Relaxed structures: PtPd3Te8

One point defect at a time was put into PtPd3Te8: Pt-on-Pd antisite (site 1 of 2); Pt-on-Pd antisite (site 2 of 2); Pd interstitial. The perfect cell has 36 atoms. Its lattice was held, and the atoms relaxed.

PtPd3Te8 (C2/m), relaxed in r2SCAN:
{"group": "C2/m", "cell": {"a": 10.558, "b": 8.125, "c": 8.755, "beta": 126.34}, "sites": [["Pd", "2a", 0, 0, 0], ["Pd", "4f", 0.25, 0.25, 0.5], ["Pt", "2b", 0, 0.5, 0], ["Te", "4i", 0.0367, 0, 0.335], ["Te", "4i", 0.0403, 0.5, 0.3344], ["Te", "8j", 0.2116, 0.2516, 0.162]]}

PtPd3Te8 (C2/m), relaxed in PBEsol:
{"group": "C2/m", "cell": {"a": 10.177, "b": 8.081, "c": 8.636, "beta": 125.83}, "sites": [["Pd", "2a", 0, 0, 0], ["Pd", "4f", 0.25, 0.25, 0.5], ["Pt", "2b", 0, 0.5, 0], ["Te", "4i", 0.033, 0, 0.3339], ["Te", "4i", 0.036, 0.5, 0.3337], ["Te", "8j", 0.216, 0.2508, 0.1643]]}

A neutral Pt-on-Pd antisite (site 1 of 2) in PtPd3Te8 (C2/m), 36-atom cell, relaxed in r2SCAN:
{"group": "C2/m", "cell": {"a": 10.558, "b": 24.376, "c": 8.755, "beta": 126.34}, "sites": [["Pd", "4f", 0.25, 0.25, 0.5], ["Pd", "4g", 0, 0.3332, 0], ["Pd", "8j", 0.2492, 0.0833, 0.4986], ["Pt", "2a", 0, 0, 0], ["Pt", "2b", 0, 0.5, 0], ["Pt", "4g", 0, 0.1663, 0], ["Te", "4i", 0.0357, 0, 0.3311], ["Te", "4i", 0.0407, 0.5, 0.3348], ["Te", "8j", 0.0386, 0.3328, 0.3363], ["Te", "8j", 0.0397, 0.1666, 0.3338], ["Te", "8j", 0.2107, 0.0832, 0.1607], ["Te", "8j", 0.2115, 0.4172, 0.1625], ["Te", "8j", 0.2116, 0.2493, 0.1606]]}

A neutral Pt-on-Pd antisite (site 1 of 2) in PtPd3Te8 (C2/m), 36-atom cell, relaxed in PBEsol:
{"group": "C2/m", "cell": {"a": 10.177, "b": 24.244, "c": 8.636, "beta": 125.83}, "sites": [["Pd", "4f", 0.25, 0.25, 0.5], ["Pd", "4g", 0, 0.3332, 0], ["Pd", "8j", 0.2495, 0.0833, 0.4991], ["Pt", "2a", 0, 0, 0], ["Pt", "2b", 0, 0.5, 0], ["Pt", "4g", 0, 0.1664, 0], ["Te", "4i", 0.0324, 0, 0.3313], ["Te", "4i", 0.0363, 0.5, 0.3339], ["Te", "8j", 0.0345, 0.3329, 0.3349], ["Te", "8j", 0.0355, 0.1665, 0.3332], ["Te", "8j", 0.2157, 0.0833, 0.1636], ["Te", "8j", 0.2159, 0.4169, 0.1645], ["Te", "8j", 0.2159, 0.2497, 0.1634]]}

A neutral Pt-on-Pd antisite (site 2 of 2) in PtPd3Te8 (C2/m), 36-atom cell, relaxed in r2SCAN:
36
Lattice="-5.2179 0 7.0297 5.3405 0 7.0757 5.2792 12.188 0.023" pbc="T T T"
Pd 0.002 0.001 0.012
Te 1.374 2.045 1.185
Te -1.359 0.012 2.365
Te 3.96 8.128 2.379
Pt 0.031 2.031 3.526
Pd 0.028 6.087 3.528
Pd 5.31 6.097 3.549
Pd 5.313 10.164 3.548
Te 1.386 0.01 4.692
Te 1.42 4.05 4.687
Te 1.381 8.123 4.697
Te 6.707 8.126 4.714
Te -1.312 2.017 5.868
Te 3.957 2.043 5.928
Te -1.335 6.107 5.899
Te 3.965 6.091 5.936
Te 3.947 10.172 5.918
Pt 0.062 0.002 7.038
Pd 0.059 4.061 7.04
Pt 5.34 4.061 7.09
Pt 0.061 8.125 7.053
Pd 5.34 8.125 7.076
Te 1.444 2.019 8.201
Te 1.443 6.113 8.194
Te 6.734 6.079 8.234
Te 1.457 10.144 8.207
Te 6.716 10.159 8.216
Te -1.299 4.065 9.403
Te 4.016 4.052 9.436
Te 3.974 8.124 9.438
Te 4.026 12.186 9.421
Pd 0.092 2.031 10.579
Pd 5.37 10.154 10.602
Te 1.437 4.065 11.76
Te 6.762 12.185 11.779
Te 4.02 10.138 12.987

A neutral Pt-on-Pd antisite (site 2 of 2) in PtPd3Te8 (C2/m), 36-atom cell, relaxed in PBEsol:
36
Lattice="-5.0578 0 6.9996 5.1189 0 7.0026 5.0883 12.122 0.0015" pbc="T T T"
Pd 0.001 0.001 0.008
Te 1.357 2.027 1.175
Te -1.355 0.005 2.34
Te 3.766 8.083 2.34
Pt 0.015 2.02 3.501
Pd 0.015 6.056 3.501
Pd 5.104 6.063 3.502
Pd 5.104 10.107 3.502
Te 1.356 0.004 4.662
Te 1.385 4.036 4.661
Te 1.353 8.08 4.663
Te 6.475 8.082 4.661
Te -1.326 2.014 5.826
Te -1.342 6.066 5.846
Te 3.747 10.111 5.846
Te 3.756 2.026 5.852
Te 3.763 6.064 5.858
Pt 0.031 0.002 6.992
Pd 0.03 4.04 6.993
Pt 5.119 4.039 7.012
Pt 0.031 8.081 7.001
Pd 5.119 8.081 7.003
Te 1.39 6.075 8.147
Te 6.475 10.099 8.148
Te 1.394 2.015 8.152
Te 6.491 6.052 8.159
Te 1.403 10.096 8.156
Te -1.321 4.043 9.334
Te 3.793 4.036 9.342
Te 3.763 8.08 9.344
Te 3.801 12.12 9.334
Pd 0.046 2.02 10.502
Pd 5.134 10.1 10.504
Te 1.379 4.043 11.671
Te 6.501 12.119 11.671
Te 3.79 10.088 12.858

A neutral Pd interstitial in PtPd3Te8 (C2/m), 36-atom cell, relaxed in r2SCAN:
37
Lattice="-5.2179 0 7.0297 5.3405 0 7.0757 5.2792 12.188 0.023" pbc="T T T"
Te 1.324 2.022 1.102
Te 3.951 8.086 2.367
Te 3.835 12.153 2.358
Pd -0.136 2.026 3.515
Pd 2.67 2.091 3.538
Pd 5.262 10.134 3.524
Te 1.304 4.123 4.699
Te 1.39 8.086 4.708
Te 6.711 8.162 4.733
Te 6.573 12.149 4.705
Te -1.389 2.013 5.942
Te -1.35 6.105 5.898
Te 3.96 6.105 5.921
Te 3.94 10.178 5.923
Te 4.017 2.022 5.974
Pt 0.061 0.016 7.053
Pd 0.061 4.048 7.053
Pt 5.34 4.099 7.076
Pt 0.061 8.1 7.053
Pd 5.34 8.144 7.076
Pd 0.061 12.128 7.053
Te 1.512 2.013 8.163
Te 1.473 6.105 8.207
Te 6.721 6.105 8.23
Te 1.441 10.108 8.21
Te 6.741 10.178 8.228
Te -1.181 4.123 9.406
Te 3.953 4.094 9.394
Te 3.97 8.162 9.418
Te 4.108 12.149 9.446
Pd 0.258 2.026 10.59
Pd 0.146 6.12 10.611
Pd 5.317 6.12 10.57
Pd 5.419 10.134 10.628
Te 1.51 4.094 11.787
Te 6.846 12.153 11.793
Te 4.022 10.108 12.971

A neutral Pd interstitial in PtPd3Te8 (C2/m), 36-atom cell, relaxed in PBEsol:
37
Lattice="-5.0578 0 6.9996 5.1189 0 7.0026 5.0883 12.122 0.0015" pbc="T T T"
Te 1.286 2.007 1.092
Te 3.757 8.052 2.327
Te 3.665 12.077 2.316
Pd -0.17 2.014 3.491
Pd 2.559 2.076 3.501
Pd 5.063 10.073 3.478
Te 1.27 4.121 4.678
Te 1.362 8.052 4.676
Te 6.481 8.108 4.681
Te 6.349 12.067 4.657
Te -1.356 6.073 5.847
Te 3.752 6.075 5.848
Te -1.392 2.01 5.891
Te 3.833 2.007 5.911
Te 3.741 10.108 5.851
Pt 0.031 0.011 7.001
Pd 0.031 4.032 7.001
Pt 5.119 4.081 7.003
Pt 0.031 8.064 7.001
Pd 5.119 8.094 7.003
Pd 0.031 12.059 7.001
Te 1.453 2.01 8.112
Te 1.418 6.073 8.155
Te 6.486 6.075 8.157
Te 1.397 10.064 8.158
Te 6.496 10.108 8.154
Te -1.209 4.121 9.324
Te 3.736 4.077 9.31
Te 3.757 8.108 9.324
Te 3.888 12.067 9.348
Pd 0.231 2.014 10.511
Pd 0.091 6.091 10.53
Pd 5.089 6.091 10.475
Pd 5.175 10.073 10.527
Te 1.444 4.077 11.695
Te 6.573 12.077 11.69
Te 3.783 10.064 12.847
